Relaxed structures: Hg2Zn3Te5

Films of Hg2Zn3Te5 with (100) faces were cut to different thicknesses. Each has the bulk's composition, and bare surfaces. Indices refer to the conventional cell of the ordered crystal (I-4m2). On the cubic axes of the simpler crystal in which Zn and Hg aren't told apart, (100) is of the type {110}. The in-plane lattice was held at the bulk's, and all atoms relaxed.

The (100) surface of Hg2Zn3Te5 (I-4m2), 4.4 Å film, relaxed in PBEsol (VASP):
20
Lattice="4.4076 0 0 0 31.3904 0 0 0 15.2038" pbc="T T F"
Te 0 8.096 6.172
Te 0 27.167 6.219
Te 0 1.705 6.336
Te 0 14.389 6.297
Te 0 20.384 6.261
Zn 2.204 15.431 7.238
Zn 2.204 28.179 7.203
Zn 2.204 2.747 7.278
Hg 2.204 9.348 7.27
Hg 2.204 21.659 7.33
Hg 0 5.964 7.874
Zn 0 18.442 7.926
Hg 0 25.043 7.934
Zn 0 12.483 8.001
Zn 0 31.126 7.966
Te 2.204 4.689 8.943
Te 2.204 17.4 8.868
Te 2.204 30.084 8.907
Te 2.204 11.472 8.985
Te 2.204 23.791 9.032

The (100) surface of Hg2Zn3Te5 (I-4m2), 6.6 Å film, relaxed in PBEsol (VASP):
30
Lattice="4.4076 0 0 0 31.3904 0 0 0 17.4076" pbc="T T F"
Te 0 7.795 6.207
Te 0 27 6.233
Te 0 1.491 6.39
Te 0 14.193 6.394
Te 0 20.143 6.362
Hg 2.204 9.255 6.949
Zn 2.204 2.708 7.04
Zn 2.204 15.408 7.047
Hg 2.204 21.641 7.021
Zn 2.204 28.173 6.961
Zn 0 0.232 8.704
Te 2.204 4.692 8.704
Hg 0 6.517 8.704
Te 2.204 11.394 8.704
Zn 0 12.923 8.704
Te 2.204 17.406 8.704
Zn 0 18.947 8.704
Te 2.204 23.84 8.704
Hg 0 25.658 8.704
Te 2.204 30.092 8.704
Zn 2.204 2.708 10.367
Zn 2.204 15.408 10.36
Hg 2.204 21.641 10.386
Zn 2.204 28.173 10.447
Hg 2.204 9.255 10.459
Te 0 1.491 11.018
Te 0 14.193 11.014
Te 0 20.143 11.046
Te 0 7.795 11.2
Te 0 27 11.175

The (100) surface of Hg2Zn3Te5 (I-4m2), 8.8 Å film, relaxed in PBEsol (VASP):
40
Lattice="4.4076 0 0 0 31.3904 0 0 0 19.6114" pbc="T T F"
Te 0 7.854 6.108
Te 0 27.084 6.181
Te 0 14.214 6.317
Te 0 20.14 6.275
Te 0 1.478 6.441
Hg 2.204 9.235 7.036
Zn 2.204 15.36 7.088
Hg 2.204 21.56 7.117
Zn 2.204 28.15 7.078
Zn 2.204 2.631 7.207
Hg 0 6.328 8.409
Hg 0 25.412 8.395
Zn 0 12.81 8.517
Zn 0 18.828 8.516
Zn 0 0.113 8.669
Te 2.204 11.341 8.784
Te 2.204 17.337 8.753
Te 2.204 23.708 8.814
Te 2.204 4.616 8.861
Te 2.204 30.011 8.871
Te 0 14.315 10.74
Te 0 8.013 10.797
Te 0 20.311 10.75
Te 0 27.036 10.828
Te 0 1.642 10.859
Zn 2.204 15.808 10.943
Zn 2.204 3.133 11.095
Zn 2.204 28.505 11.094
Hg 2.204 9.716 11.216
Hg 2.204 22.023 11.202
Zn 0 18.326 12.404
Hg 0 5.864 12.494
Zn 0 12.455 12.534
Zn 0 31.055 12.524
Hg 0 24.93 12.576
Te 2.204 17.173 13.17
Te 2.204 4.445 13.337
Te 2.204 29.909 13.294
Te 2.204 11.389 13.431
Te 2.204 23.549 13.503
